Tetragonal MgMnAu2 from first principles

The starting structure is a calculated one from the Alexandria database (agm002285845).

PBEsol: plane-wave DFT (our DFT code), gave the structure
HSE06: hybrid DFT (our DFT code), at the PBEsol geometry
MACE-MPA-0: machine-learned potential, relaxed for itself

Computing times, on virtual CPUs of a shared AMD EPYC server
Method | k-points | One run
PBEsol (our DFT code) | 12×12×6 | 38 s on 1 CPU
OFR2 (VASP) | 12×12×6 | not given
r2SCAN (VASP) | 12×12×6 | not given
mBEEF (VASP) | 12×12×6 | not given
HSE06 (our DFT code) | 11×11×6 | 31 s on 8 CPUs
MACE-MPA-0 | n/a | under 1 s on 1 CPU
PBEsol+DMFT (w2dynamics) | 12×12×6 | not given
One run is the wall time to compute the 4-atom cell from scratch, at fixed geometry with those k-points, plus any analysis of its bands, orbitals and charges, which differs between methods. DMFT's k-points and times are for primitive cells, which can have fewer atoms, and one run covers its bands and all the iterations of its loop.

PBEsol: This metal's shear constants change too much with the k-mesh or smearing to give. The formation energy's elemental references include antiferromagnetic fcc Mn. HSE06 tends to make a metal's bands too wide and its moments too large, so a GGA is often nearer to measurement. The density of states is a broadened average over interpolated bands, and can be 20% or more from the value at the Fermi level itself. Bulk MgMnAu2 was computed with parallel spins. At its relaxed geometry under PBEsol, the lower of two antiparallel starts ends within 15 meV per magnetic atom, so the true order is left open.

data_MgMnAu2
_symmetry_space_group_name_H-M 'P4/mmm'
_symmetry_Int_Tables_number 123
_cell_length_a 3.174
_cell_length_b 3.174
_cell_length_c 6.549
_cell_angle_alpha 90
_cell_angle_beta 90
_cell_angle_gamma 90
loop_
_atom_site_label
_atom_site_fract_x
_atom_site_fract_y
_atom_site_fract_z
Mg1 0 0 0
Mn1 0 0 0.5
Au1 0.5 0.5 0.2631

Property | Method and value
Formation energy (eV/atom) | PBEsol gives −0.259, MACE-MPA-0 gives −0.332
Spin moment per atom (μB) | PBEsol gives 1.02, HSE06 gives 1.13
Volume per atom (Å³) | PBEsol gives 16.50, MACE-MPA-0 gives 17.34
Bulk modulus (GPa) | PBEsol gives 111, MACE-MPA-0 gives 94
Density of states at E_F (states/eV per atom) | PBEsol gives 0.42, HSE06 gives 0.27
Highest phonon at Γ (cm⁻¹) | PBEsol gives 253, MACE-MPA-0 gives 230

It has no band gap in PBEsol. It has none in HSE06 either. r2SCAN in the program VASP disagrees on the formation energy, giving −0.474 eV/atom. Dynamical mean-field theory (PBEsol+DMFT in w2dynamics; U = 6 eV and J = 0.76 eV on Mn d) describes the paramagnet at 600 K. Such results depend on U and J. The paramagnet is a metal whose carriers scatter strongly off the large moments of Mn, so no mass enhancement is given. It has unscreened d moments of up to 3.8 μB.

At 0 K, PBEsol finds no imaginary vibration at the zone centre.